Relaxed structures: Pb5SnSe6

A uniaxial stress strained Pb5SnSe6 along [0001]. Positive strain is tensile. Indices refer to the conventional cell of the ordered crystal (P-3m1). On the cubic axes of the simpler crystal in which Sn and Pb aren't told apart, [0001] is of the type <111>. The atoms and the rest of the lattice relaxed, so that the only stress is the imposed one.

Pb5SnSe6 (P-3m1), relaxed in HSE06 (VASP):
{"group": "P-3m1", "cell": {"a": 4.344, "c": 21.289}, "sites": [["Pb", "1a", 0, 0, 0], ["Pb", "2d", "1/3", "2/3", 0.168], ["Pb", "2d", "1/3", "2/3", 0.664], ["Se", "2c", 0, 0, 0.2521], ["Se", "2d", "1/3", "2/3", 0.4205], ["Se", "2d", "1/3", "2/3", 0.916], ["Sn", "1b", 0, 0, 0.5]]}

Pb5SnSe6 (P-3m1), relaxed in PBEsol (GPAW):
{"group": "P-3m1", "cell": {"a": 4.286, "c": 21.037}, "sites": [["Pb", "1a", 0, 0, 0], ["Pb", "2d", "1/3", "2/3", 0.1681], ["Pb", "2d", "1/3", "2/3", 0.6637], ["Se", "2c", 0, 0, 0.2523], ["Se", "2d", "1/3", "2/3", 0.4209], ["Se", "2d", "1/3", "2/3", 0.9159], ["Sn", "1b", 0, 0, 0.5]]}

Pb5SnSe6 (P-3m1), relaxed in SG4 (VASP):
{"group": "P-3m1", "cell": {"a": 4.281, "c": 21.012}, "sites": [["Pb", "1a", 0, 0, 0], ["Pb", "2d", "1/3", "2/3", 0.1683], ["Pb", "2d", "1/3", "2/3", 0.6634], ["Se", "2c", 0, 0, 0.2526], ["Se", "2d", "1/3", "2/3", 0.4212], ["Se", "2d", "1/3", "2/3", 0.9158], ["Sn", "1b", 0, 0, 0.5]]}

Pb5SnSe6 (P-3m1), +1% uniaxial strain along [0001], relaxed in HSE06 (VASP):
{"group": "P-3m1", "cell": {"a": 4.33, "c": 21.511}, "sites": [["Pb", "1a", 0, 0, 0], ["Pb", "2d", "1/3", "2/3", 0.168], ["Pb", "2d", "1/3", "2/3", 0.664], ["Se", "2c", 0, 0, 0.252], ["Se", "2d", "1/3", "2/3", 0.4205], ["Se", "2d", "1/3", "2/3", 0.916], ["Sn", "1b", 0, 0, 0.5]]}

Pb5SnSe6 (P-3m1), +1% uniaxial strain along [0001], relaxed in PBEsol (GPAW):
{"group": "P-3m1", "cell": {"a": 4.271, "c": 21.255}, "sites": [["Pb", "1a", 0, 0, 0], ["Pb", "2d", "1/3", "2/3", 0.1681], ["Pb", "2d", "1/3", "2/3", 0.6638], ["Se", "2c", 0, 0, 0.2523], ["Se", "2d", "1/3", "2/3", 0.4209], ["Se", "2d", "1/3", "2/3", 0.9159], ["Sn", "1b", 0, 0, 0.5]]}

Pb5SnSe6 (P-3m1), +1% uniaxial strain along [0001], relaxed in r2SCAN (VASP):
{"group": "P-3m1", "cell": {"a": 4.335, "c": 21.545}, "sites": [["Pb", "1a", 0, 0, 0], ["Pb", "2d", "1/3", "2/3", 0.168], ["Pb", "2d", "1/3", "2/3", 0.6639], ["Se", "2c", 0, 0, 0.2522], ["Se", "2d", "1/3", "2/3", 0.4207], ["Se", "2d", "1/3", "2/3", 0.9159], ["Sn", "1b", 0, 0, 0.5]]}

Pb5SnSe6 (P-3m1), +1% uniaxial strain along [0001], relaxed in SG4 (VASP):
{"group": "P-3m1", "cell": {"a": 4.266, "c": 21.224}, "sites": [["Pb", "1a", 0, 0, 0], ["Pb", "2d", "1/3", "2/3", 0.1682], ["Pb", "2d", "1/3", "2/3", 0.6635], ["Se", "2c", 0, 0, 0.2525], ["Se", "2d", "1/3", "2/3", 0.4212], ["Se", "2d", "1/3", "2/3", 0.9158], ["Sn", "1b", 0, 0, 0.5]]}

Pb5SnSe6 (P-3m1), +2% uniaxial strain along [0001], relaxed in HSE06 (VASP):
{"group": "P-3m1", "cell": {"a": 4.316, "c": 21.724}, "sites": [["Pb", "1a", 0, 0, 0], ["Pb", "2d", "1/3", "2/3", 0.168], ["Pb", "2d", "1/3", "2/3", 0.664], ["Se", "2c", 0, 0, 0.252], ["Se", "2d", "1/3", "2/3", 0.4205], ["Se", "2d", "1/3", "2/3", 0.916], ["Sn", "1b", 0, 0, 0.5]]}

Pb5SnSe6 (P-3m1), +2% uniaxial strain along [0001], relaxed in PBEsol (GPAW):
{"group": "P-3m1", "cell": {"a": 4.256, "c": 21.465}, "sites": [["Pb", "1a", 0, 0, 0], ["Pb", "2d", "1/3", "2/3", 0.1681], ["Pb", "2d", "1/3", "2/3", 0.6638], ["Se", "2c", 0, 0, 0.2523], ["Se", "2d", "1/3", "2/3", 0.4209], ["Se", "2d", "1/3", "2/3", 0.9159], ["Sn", "1b", 0, 0, 0.5]]}

Pb5SnSe6 (P-3m1), +2% uniaxial strain along [0001], relaxed in r2SCAN (VASP):
{"group": "P-3m1", "cell": {"a": 4.321, "c": 21.758}, "sites": [["Pb", "1a", 0, 0, 0], ["Pb", "2d", "1/3", "2/3", 0.168], ["Pb", "2d", "1/3", "2/3", 0.6639], ["Se", "2c", 0, 0, 0.2522], ["Se", "2d", "1/3", "2/3", 0.4207], ["Se", "2d", "1/3", "2/3", 0.9159], ["Sn", "1b", 0, 0, 0.5]]}

Pb5SnSe6 (P-3m1), +2% uniaxial strain along [0001], relaxed in SG4 (VASP):
{"group": "P-3m1", "cell": {"a": 4.251, "c": 21.434}, "sites": [["Pb", "1a", 0, 0, 0], ["Pb", "2d", "1/3", "2/3", 0.1682], ["Pb", "2d", "1/3", "2/3", 0.6635], ["Se", "2c", 0, 0, 0.2525], ["Se", "2d", "1/3", "2/3", 0.4212], ["Se", "2d", "1/3", "2/3", 0.9158], ["Sn", "1b", 0, 0, 0.5]]}

Pb5SnSe6 (P-3m1), +3% uniaxial strain along [0001], relaxed in HSE06 (VASP):
{"group": "P-3m1", "cell": {"a": 4.302, "c": 21.937}, "sites": [["Pb", "1a", 0, 0, 0], ["Pb", "2d", "1/3", "2/3", 0.168], ["Pb", "2d", "1/3", "2/3", 0.6641], ["Se", "2c", 0, 0, 0.252], ["Se", "2d", "1/3", "2/3", 0.4205], ["Se", "2d", "1/3", "2/3", 0.916], ["Sn", "1b", 0, 0, 0.5]]}

Pb5SnSe6 (P-3m1), +3% uniaxial strain along [0001], relaxed in PBEsol (GPAW):
{"group": "P-3m1", "cell": {"a": 4.242, "c": 21.675}, "sites": [["Pb", "1a", 0, 0, 0], ["Pb", "2d", "1/3", "2/3", 0.168], ["Pb", "2d", "1/3", "2/3", 0.6639], ["Se", "2c", 0, 0, 0.2523], ["Se", "2d", "1/3", "2/3", 0.4209], ["Se", "2d", "1/3", "2/3", 0.9159], ["Sn", "1b", 0, 0, 0.5]]}

Pb5SnSe6 (P-3m1), +3% uniaxial strain along [0001], relaxed in r2SCAN (VASP):
{"group": "P-3m1", "cell": {"a": 4.307, "c": 21.972}, "sites": [["Pb", "1a", 0, 0, 0], ["Pb", "2d", "1/3", "2/3", 0.168], ["Pb", "2d", "1/3", "2/3", 0.664], ["Se", "2c", 0, 0, 0.2521], ["Se", "2d", "1/3", "2/3", 0.4207], ["Se", "2d", "1/3", "2/3", 0.916], ["Sn", "1b", 0, 0, 0.5]]}

Pb5SnSe6 (P-3m1), +3% uniaxial strain along [0001], relaxed in SG4 (VASP):
{"group": "P-3m1", "cell": {"a": 4.236, "c": 21.644}, "sites": [["Pb", "1a", 0, 0, 0], ["Pb", "2d", "1/3", "2/3", 0.1682], ["Pb", "2d", "1/3", "2/3", 0.6636], ["Se", "2c", 0, 0, 0.2525], ["Se", "2d", "1/3", "2/3", 0.4212], ["Se", "2d", "1/3", "2/3", 0.9158], ["Sn", "1b", 0, 0, 0.5]]}

Pb5SnSe6 (P-3m1), +3% uniaxial strain along [0001], other dimensions held, relaxed in HSE06 (VASP):
{"group": "P-3m1", "cell": {"a": 4.343, "c": 21.937}, "sites": [["Pb", "1a", 0, 0, 0], ["Pb", "2d", "1/3", "2/3", 0.1679], ["Pb", "2d", "1/3", "2/3", 0.6641], ["Se", "2c", 0, 0, 0.252], ["Se", "2d", "1/3", "2/3", 0.4204], ["Se", "2d", "1/3", "2/3", 0.916], ["Sn", "1b", 0, 0, 0.5]]}

Pb5SnSe6 (P-3m1), +3% uniaxial strain along [0001], other dimensions held, relaxed in PBEsol (GPAW):
{"group": "P-3m1", "cell": {"a": 4.286, "c": 21.675}, "sites": [["Pb", "1a", 0, 0, 0], ["Pb", "2d", "1/3", "2/3", 0.168], ["Pb", "2d", "1/3", "2/3", 0.664], ["Se", "2c", 0, 0, 0.2522], ["Se", "2d", "1/3", "2/3", 0.4208], ["Se", "2d", "1/3", "2/3", 0.9159], ["Sn", "1b", 0, 0, 0.5]]}

Pb5SnSe6 (P-3m1), +3% uniaxial strain along [0001], other dimensions held, relaxed in r2SCAN (VASP):
{"group": "P-3m1", "cell": {"a": 4.35, "c": 21.972}, "sites": [["Pb", "1a", 0, 0, 0], ["Pb", "2d", "1/3", "2/3", 0.168], ["Pb", "2d", "1/3", "2/3", 0.664], ["Se", "2c", 0, 0, 0.2521], ["Se", "2d", "1/3", "2/3", 0.4206], ["Se", "2d", "1/3", "2/3", 0.916], ["Sn", "1b", 0, 0, 0.5]]}

Pb5SnSe6 (P-3m1), +3% uniaxial strain along [0001], other dimensions held, relaxed in SG4 (VASP):
{"group": "P-3m1", "cell": {"a": 4.281, "c": 21.644}, "sites": [["Pb", "1a", 0, 0, 0], ["Pb", "2d", "1/3", "2/3", 0.1681], ["Pb", "2d", "1/3", "2/3", 0.6637], ["Se", "2c", 0, 0, 0.2524], ["Se", "2d", "1/3", "2/3", 0.4211], ["Se", "2d", "1/3", "2/3", 0.9159], ["Sn", "1b", 0, 0, 0.5]]}
